Crystal record: GaSb3S3Te3 (Pm)

This crystal was built from BiSb3S3Te3 (Pm; itself made from Sb2Te3 by substitution) by replacing Bi by Ga.

Method
r2SCAN+D3(BJ): meta-GGA DFT (VASP), gave the structure

Computing times, on virtual CPUs of a shared Intel Xeon server
Method | k-points | One run
r2SCAN+D3(BJ) (VASP) | 4×6×3 | 4.4 min on 1 CPU
rMS-RPBEl (VASP) | 4×6×3 | 5 min on 1 CPU
HSE06+D3(BJ) (VASP) | 3×4×2 | 6.1 min on 12 CPUs
One run is the wall time to compute the 10-atom cell from scratch, at fixed geometry with those k-points, plus any analysis of its bands, orbitals and charges, which differs between methods. Semilocal runs correct the energies, forces and stresses of HSE06+D3(BJ) (VASP) for a coarse k-mesh, and a single run's time leaves them out.

The formation energy's elemental references include the S8 molecule.

Structure
data_GaSb3S3Te3
_symmetry_space_group_name_H-M 'Pm'
_symmetry_Int_Tables_number 6
_cell_length_a 6.966
_cell_length_b 3.937
_cell_length_c 10.285
_cell_angle_alpha 90
_cell_angle_beta 103.05
_cell_angle_gamma 90
loop_
_atom_site_label
_atom_site_fract_x
_atom_site_fract_y
_atom_site_fract_z
S1 0.2056 0 0.6863
S2 0.2883 0.5 0.3228
S3 0.5277 0.5 0.0202
Sb1 0.5727 0 0.8312
Sb2 0.4101 0 0.19
Sb3 0.91 0.5 0.186
Te1 0.8212 0 0.3725
Te2 0.0241 0 0.9736
Te3 0.6815 0.5 0.6421
Ga1 0.0587 0.5 0.7754

Ga has 2 S at 2.49 and 3 Te at 2.67 to 2.88 Å.

Properties
Method | Formation energy (eV/atom) | Volume per atom (Å³)
r2SCAN+D3(BJ) | −0.231 | 27.48

It has no band gap in r2SCAN+D3(BJ).